Crystal record: BaAs2Te2Se6 (P-1)

The starting structure is a calculated one from the Alexandria database (agm004575614).

How was it computed?
HSE06: hybrid DFT (our DFT code), gave the structure
r2SCAN: meta-GGA DFT (our DFT code), relaxed for itself
r2SCAN+SOC: meta-GGA DFT (our DFT code), at the HSE06 geometry

Computing times, on virtual CPUs of a shared AMD EPYC server
Method | k-points | One run
HSE06 (our DFT code) | 5×4×3 | 91 s on 4 CPUs
HSE06 (VASP) | 3×2×2 | not given
r2SCAN (our DFT code) | 5×4×3 | 89 s on 2 CPUs
GLLB-SC (GPAW) | 5×4×3 | not given
r2SCAN+SOC (our DFT code) | 5×4×3 | 1.9 min on 4 CPUs
r2SCAN-L (VASP) | 5×4×3 | not given
HSEsol (our DFT code) | 3×2×2 | 83 s on 2 CPUs
One run is the wall time to compute the 11-atom cell from scratch, at fixed geometry with those k-points, plus any analysis of its bands, orbitals and charges, which differs between methods. Semilocal runs correct the energies, forces and stresses of HSE06 (VASP) for a coarse k-mesh, and a single run's time leaves them out.

What does the calculation predict?
Property | Method and value
Band gap (eV) | HSE06 gives 1.26, r2SCAN gives 0.84, r2SCAN+SOC gives 0.80
Formation energy (eV/atom) | HSE06 gives −0.412, r2SCAN gives −0.434
Volume per atom (Å³) | HSE06 gives 31.98, r2SCAN gives 31.76
Harmonic-mean electron mass (m_e) | r2SCAN gives 0.687, r2SCAN+SOC gives 0.722
Harmonic-mean hole mass (m_e) | r2SCAN gives 0.48

In HSE06 the gap is indirect. PBEsol in our DFT code disagrees on the volume per atom, giving 29.27 Å³.

What is known of its stability?
At 0 K, PBEsol in our DFT code finds no imaginary vibration at the zone centre.

Where are the atoms?
data_BaAs2Te2Se6
_symmetry_space_group_name_H-M 'P-1'
_symmetry_Int_Tables_number 2
_cell_length_a 5.784
_cell_length_b 7.34
_cell_length_c 8.713
_cell_angle_alpha 88.06
_cell_angle_beta 72.36
_cell_angle_gamma 86.51
loop_
_atom_site_label
_atom_site_fract_x
_atom_site_fract_y
_atom_site_fract_z
As1 0.4392 0.5878 0.2014
Se1 0.0223 0.6822 0.3029
Se2 0.6644 0.1931 0.3673
Se3 0.4363 0.2661 0.0594
Te1 0.687 0.0668 0.6357
Ba1 0 0 0

Ba has 8 Se at 3.45 to 3.60 Å; Te has 1 As at 2.89 and 3 Se at 2.52 to 2.88 Å.